Relaxed structures: SnH4

In SnH4, every Sn atom was replaced by Si, Zr or Pb. Each began in the structure of SnH4, and the atoms and the lattice relaxed within its symmetry.

SnH4 (Cmcm), unstable to distortion according to a learned potential, relaxed in PBEsol (GPAW):
{"group": "Cmcm", "cell": {"a": 4.207, "b": 10.799, "c": 4.485}, "sites": [["H", "4c", 0, 0.448, 0.25], ["H", "4c", 0, 0.479, 0.75], ["H", "8f", 0, 0.0362, 0.0064], ["Sn", "4c", 0, 0.2539, 0.75]]}

SnH4 (Cmcm), unstable to distortion according to a learned potential, relaxed in LDA (CP2K):
{"group": "Cmcm", "cell": {"a": 4.192, "b": 10.681, "c": 4.424}, "sites": [["H", "4c", 0, 0.4606, 0.25], ["H", "4c", 0, 0.467, 0.75], ["H", "8f", 0, 0.0367, 0.5029], ["Sn", "4c", 0, 0.2378, 0.75]]}

SiH4 (Cmcm), unstable to distortion according to a learned potential, relaxed in PBEsol (GPAW):
{"group": "Cmcm", "cell": {"a": 3.716, "b": 9.305, "c": 3.938}, "sites": [["H", "4c", 0, 0.4484, 0.25], ["H", "4c", 0, 0.4651, 0.75], ["H", "8f", 0, 0.0434, 0.0031], ["Si", "4c", 0, 0.2442, 0.75]]}

SiH4 (Cmcm), unstable to distortion according to a learned potential, relaxed in LDA (CP2K):
{"group": "Cmcm", "cell": {"a": 3.711, "b": 9.308, "c": 3.877}, "sites": [["H", "4c", 0, 0.4507, 0.75], ["H", "4c", 0, 0.4652, 0.25], ["H", "8f", 0, 0.0451, 0.5085], ["Si", "4c", 0, 0.2258, 0.75]]}

ZrH4 (Cmcm), unstable to distortion according to a learned potential, relaxed in PBEsol (GPAW) (doubtful):
{"group": "Cmcm", "cell": {"a": 3.205, "b": 10.476, "c": 5.738}, "sites": [["H", "4c", 0, 0.3394, 0.75], ["H", "4c", 0, 0.4487, 0.25], ["H", "8f", 0, 0.1686, 0.5434], ["Zr", "4c", 0, 0.2743, 0.25]]}

ZrH4 (Cmcm), unstable to distortion according to a learned potential, relaxed in LDA (CP2K):
{"group": "Cmcm", "cell": {"a": 3.164, "b": 10.133, "c": 5.73}, "sites": [["H", "4c", 0, 0.3432, 0.75], ["H", "4c", 0, 0.4526, 0.25], ["H", "8f", 0, 0.1658, 0.5435], ["Zr", "4c", 0, 0.2736, 0.25]]}

PbH4 (Cmcm), unstable to distortion according to a learned potential, relaxed in PBEsol (GPAW):
{"group": "Cmcm", "cell": {"a": 4.263, "b": 11.17, "c": 4.747}, "sites": [["H", "4c", 0, 0.4474, 0.25], ["H", "4c", 0, 0.4823, 0.75], ["H", "8f", 0, 0.0348, 0.0074], ["Pb", "4c", 0, 0.2596, 0.75]]}

PbH4 (Cmcm), unstable to distortion according to a learned potential, relaxed in LDA (CP2K):
{"group": "Cmcm", "cell": {"a": 4.22, "b": 10.888, "c": 4.634}, "sites": [["H", "4c", 0, 0.4609, 0.25], ["H", "4c", 0, 0.4676, 0.75], ["H", "8f", 0, 0.036, 0.0045], ["Pb", "4c", 0, 0.2371, 0.75]]}

PbH4 (Cmcm), held on the lattice of SnH4, relaxed in PBEsol (GPAW) (doubtful):
{"group": "Cmcm", "cell": {"a": 4.206, "b": 10.808, "c": 4.485}, "sites": [["H", "4c", 0, 0.4376, 0.25], ["H", "4c", 0, 0.4892, 0.75], ["H", "8f", 0, 0.036, 0.0071], ["Pb", "4c", 0, 0.2721, 0.75]]}

PbH4 (Cmcm), held on the lattice of SnH4, relaxed in LDA (CP2K):
{"group": "Cmcm", "cell": {"a": 4.195, "b": 10.67, "c": 4.422}, "sites": [["H", "4c", 0, 0.458, 0.25], ["H", "4c", 0, 0.469, 0.75], ["H", "8f", 0, 0.0367, 0.0086], ["Pb", "4c", 0, 0.2369, 0.75]]}
